Trigonal AuGaTe2 from first principles

AuGaTe2 was modelled from AuAlTe2 (P-3m1; itself made from NiTe by substitution) by replacing Al by Ga.

How was it computed?
Structure relaxed by r2SCAN in the program VASP. Relaxed separately: PBEsol (Quantum ESPRESSO), the machine-learned potential PET-OMat-S and LDA (GPAW).

Computing times, on virtual CPUs of a shared Intel Xeon server
Method | k-points | One run
r2SCAN (VASP) | 11×11×5 | not given
r2SCAN (GPAW) | 11×11×5 | 51 s on 8 CPUs
PBEsol (Quantum ESPRESSO) | 11×11×5 | not given
LDA (GPAW) | 11×11×5 | 58 s on 2 CPUs
r2SCAN+rVV10 (VASP) | 11×11×5 | not given
HSE06 (VASP) | 6×6×3 | not given
PET-OMat-S | n/a | under 1 s on 1 CPU
One run is the wall time to compute the 4-atom cell from scratch, at fixed geometry with those k-points, plus any analysis of its bands, orbitals and charges, which differs between methods.

A machine-learned potential finds that this structure, once disturbed, distorts and gains at least 140 meV per atom. The Fermi velocity is from interpolated bands, which at times puts it 10 to 20% too low. The density of states is a broadened average over interpolated bands, and can be 20% or more from the value at the Fermi level itself.

Where are the atoms?
The crystal is trigonal (P-3m1). Its primitive cell in fractional coordinates:
a, b, c = 4.054, 4.054, 6.995 Å; α, β, γ = 90°, 90°, 120°
Ga 0 0 0
Te 0.3333 0.6667 0.2543
Te 0.6667 0.3333 0.7457
Au 0 0 0.5

What does the calculation predict?
Property | Method and value
Formation energy (eV/atom) | r2SCAN gives −0.052, PBEsol gives −0.055, PET-OMat-S gives −0.064, LDA gives −0.087
Volume per atom (Å³) | r2SCAN gives 24.90, PBEsol gives 24.21, PET-OMat-S gives 25.73, LDA gives 23.55
Density of states at E_F (states/eV per atom) | r2SCAN gives 0.43, PBEsol gives 0.43, LDA gives 0.42
Mean Fermi velocity (10⁵ m/s) | r2SCAN gives 7.3, PBEsol gives 7.6, LDA gives 7.7

It has no band gap in r2SCAN, and the states at the Fermi level are mainly Te p and Au d.

What is known of its stability?
At 0 K, PET-OMat-S finds almost no stiffness against one strain.